Relaxed structures: TiPdNiAu

The outermost plane of Au on both faces of a (100) film of TiPdNiAu was replaced by Cu, Ag or Cd. The film has 16 atoms in its cell. They relaxed, at the in-plane lattice that an earlier step gave it.

A (100) film of TiPdNiAu, about 8 Å thick, relaxed in PBEsol:
16
Lattice="3.837 0 0 0 7.6591 0 0 0 18.7539" pbc="T T F"
Au 1.918 0.099 6.362
Pd 0 5.693 6.544
Ti 1.918 3.727 6.616
Ni 0 2.019 6.675
Ti 0 7.638 8.283
Ni 1.918 5.698 8.373
Pd 1.918 1.931 8.454
Au 0 3.83 8.491
Au 1.918 0.001 10.263
Pd 0 5.76 10.3
Ni 0 1.868 10.381
Ti 1.918 3.808 10.471
Ni 1.918 5.849 12.079
Ti 0 7.557 12.137
Pd 1.918 1.864 12.21
Au 0 3.929 12.392

A (100) film of TiPdNiAu, about 8 Å thick, relaxed in r2SCAN:
16
Lattice="3.837 0 0 0 7.6591 0 0 0 18.7539" pbc="T T F"
Au 1.918 0.127 6.301
Pd 0 5.692 6.489
Ni 0 2.058 6.621
Ti 1.918 3.669 6.553
Ti 0 7.613 8.262
Pd 1.918 1.92 8.442
Ni 1.918 5.72 8.352
Au 0 3.838 8.479
Au 1.918 0.008 10.275
Pd 0 5.75 10.312
Ni 0 1.89 10.402
Ti 1.918 3.784 10.492
Ni 1.918 5.887 12.133
Ti 0 7.499 12.201
Pd 1.918 1.862 12.265
Au 0 3.956 12.453

A (100) film of TiPdNiAu, about 8 Å thick, with Cu for the outermost Au, spin-polarized, relaxed in PBEsol:
16
Lattice="3.837 0 0 0 7.6591 0 0 0 19.0315" pbc="T T F"
Cu 1.918 0.036 6.681
Pd 0 5.791 6.716
Ni 0 1.93 6.836
Ti 1.918 3.771 6.773
Pd 1.918 1.885 8.537
Ni 1.918 5.741 8.505
Ti 0 7.648 8.465
Au 0 3.834 8.6
Au 1.918 0.004 10.431
Ni 0 1.911 10.526
Pd 0 5.715 10.494
Ti 1.918 3.818 10.566
Ni 1.918 5.76 12.196
Pd 1.918 1.962 12.315
Ti 0 7.601 12.258
Cu 0 3.865 12.351

A (100) film of TiPdNiAu, about 8 Å thick, with Cu for the outermost Au, spin-polarized, relaxed in r2SCAN (doubtful):
16
Lattice="3.837 0 0 0 7.6591 0 0 0 19.0315" pbc="T T F"
Cu 1.918 0.057 6.629
Ti 1.918 3.702 6.703
Pd 0 5.815 6.659
Ni 0 1.938 6.79
Pd 1.918 1.871 8.528
Ni 1.918 5.781 8.478
Ti 0 7.623 8.451
Au 0 3.849 8.575
Au 1.918 0.02 10.456
Pd 0 5.701 10.503
Ni 0 1.952 10.554
Ti 1.918 3.794 10.58
Ni 1.918 5.767 12.242
Ti 0 7.531 12.329
Pd 1.918 1.985 12.373
Cu 0 3.886 12.402

A (100) film of TiPdNiAu, about 8 Å thick, with Ag for the outermost Au, spin-polarized, relaxed in PBEsol:
16
Lattice="3.837 0 0 0 7.6591 0 0 0 19.0315" pbc="T T F"
Ag 1.918 0.099 6.382
Pd 0 5.704 6.713
Ni 0 2.039 6.802
Ti 1.918 3.755 6.771
Ti 0 7.63 8.434
Pd 1.918 1.891 8.536
Ni 1.918 5.7 8.528
Au 0 3.818 8.652
Au 1.918 7.648 10.379
Ni 0 1.87 10.503
Pd 0 5.72 10.496
Ti 1.918 3.801 10.597
Ni 1.918 5.869 12.229
Pd 1.918 1.874 12.319
Ti 0 7.585 12.26
Ag 0 3.928 12.65

A (100) film of TiPdNiAu, about 8 Å thick, with Ag for the outermost Au, spin-polarized, relaxed in r2SCAN (doubtful):
16
Lattice="3.837 0 0 0 7.6591 0 0 0 19.0315" pbc="T T F"
Ag 1.918 0.117 6.299
Ni 0 2.063 6.747
Ti 1.918 3.728 6.718
Pd 0 5.709 6.66
Ti 0 7.601 8.416
Pd 1.918 1.868 8.507
Ni 1.918 5.727 8.505
Au 0 3.823 8.642
Au 1.918 7.653 10.389
Ni 0 1.898 10.526
Pd 0 5.698 10.525
Ti 1.918 3.771 10.616
Ni 1.918 5.893 12.285
Ti 0 7.558 12.314
Pd 1.918 1.879 12.372
Ag 0 3.947 12.733

A (100) film of TiPdNiAu, about 8 Å thick, with Cd for the outermost Au, relaxed in PBEsol:
16
Lattice="3.837 0 0 0 7.6591 0 0 0 19.0315" pbc="T T F"
Cd 1.918 0.15 6.222
Ti 1.918 3.683 6.729
Pd 0 5.762 6.712
Ni 0 2.04 6.798
Pd 1.918 1.866 8.535
Ni 1.918 5.697 8.534
Ti 0 7.618 8.475
Au 0 3.82 8.618
Au 1.918 7.65 10.414
Ni 0 1.867 10.498
Pd 0 5.696 10.496
Ti 1.918 3.789 10.557
Ni 1.918 5.87 12.234
Pd 1.918 1.932 12.32
Ti 0 7.513 12.303
Cd 0 3.979 12.809

A (100) film of TiPdNiAu, about 8 Å thick, with Cd for the outermost Au, relaxed in r2SCAN:
16
Lattice="3.837 0 0 0 7.6591 0 0 0 19.0315" pbc="T T F"
Cd 1.918 0.183 6.139
Ti 1.918 3.628 6.668
Pd 0 5.784 6.662
Ni 0 2.058 6.751
Pd 1.918 1.845 8.515
Ni 1.918 5.719 8.518
Ti 0 7.591 8.461
Au 0 3.828 8.595
Au 1.918 7.657 10.436
Ni 0 1.89 10.514
Pd 0 5.675 10.516
Ti 1.918 3.762 10.57
Ni 1.918 5.888 12.281
Pd 1.918 1.955 12.369
Ti 0 7.458 12.364
Cd 0 4.012 12.892
